Relaxed structures: YbIr2

In YbIr2, one Yb atom in 8 was replaced by Ca, Sc or Lu. All runs used one cell of 24 atoms, in which the atoms and the lattice relaxed.

Ca substituting for Yb in YbIr2 (Fd-3m), 1 in 8, relaxed in r2SCAN (VASP):
{"group": "P-43m", "cell": {"a": 7.481}, "sites": [["Ca", "1a", 0, 0, 0], ["Ir", "4e", 0.3748, 0.3748, 0.3748], ["Ir", "12i", 0.1269, 0.1269, 0.3791], ["Yb", "3c", 0, 0.5, 0.5], ["Yb", "4e", 0.2496, 0.2496, 0.7504]]}

Ca substituting for Yb in YbIr2 (Fd-3m), 1 in 8, relaxed in PBEsol (VASP):
{"group": "P-43m", "cell": {"a": 7.432}, "sites": [["Ca", "1a", 0, 0, 0], ["Ir", "4e", 0.3749, 0.3749, 0.3749], ["Ir", "12i", 0.1267, 0.1267, 0.3786], ["Yb", "3c", 0, 0.5, 0.5], ["Yb", "4e", 0.2498, 0.2498, 0.7502]]}

Sc substituting for Yb in YbIr2 (Fd-3m), 1 in 8, relaxed in r2SCAN (VASP):
{"group": "P-43m", "cell": {"a": 7.464}, "sites": [["Ir", "4e", 0.3752, 0.3752, 0.3752], ["Ir", "12i", 0.1208, 0.1208, 0.3664], ["Sc", "1a", 0, 0, 0], ["Yb", "3c", 0, 0.5, 0.5], ["Yb", "4e", 0.2532, 0.2532, 0.7468]]}

Sc substituting for Yb in YbIr2 (Fd-3m), 1 in 8, relaxed in PBEsol (VASP):
{"group": "P-43m", "cell": {"a": 7.413}, "sites": [["Ir", "4e", 0.375, 0.375, 0.375], ["Ir", "12i", 0.1213, 0.1213, 0.3674], ["Sc", "1a", 0, 0, 0], ["Yb", "3c", 0, 0.5, 0.5], ["Yb", "4e", 0.2528, 0.2528, 0.7472]]}

Lu substituting for Yb in YbIr2 (Fd-3m), 1 in 8, relaxed in r2SCAN (VASP):
{"group": "P-43m", "cell": {"a": 7.475}, "sites": [["Ir", "4e", 0.375, 0.375, 0.375], ["Ir", "12i", 0.1221, 0.1221, 0.3694], ["Lu", "1a", 0, 0, 0], ["Yb", "3c", 0, 0.5, 0.5], ["Yb", "4e", 0.2533, 0.2533, 0.7467]]}

Lu substituting for Yb in YbIr2 (Fd-3m), 1 in 8, relaxed in PBEsol (VASP):
{"group": "P-43m", "cell": {"a": 7.422}, "sites": [["Ir", "4e", 0.3748, 0.3748, 0.3748], ["Ir", "12i", 0.1231, 0.1231, 0.3715], ["Lu", "1a", 0, 0, 0], ["Yb", "3c", 0, 0.5, 0.5], ["Yb", "4e", 0.2526, 0.2526, 0.7474]]}
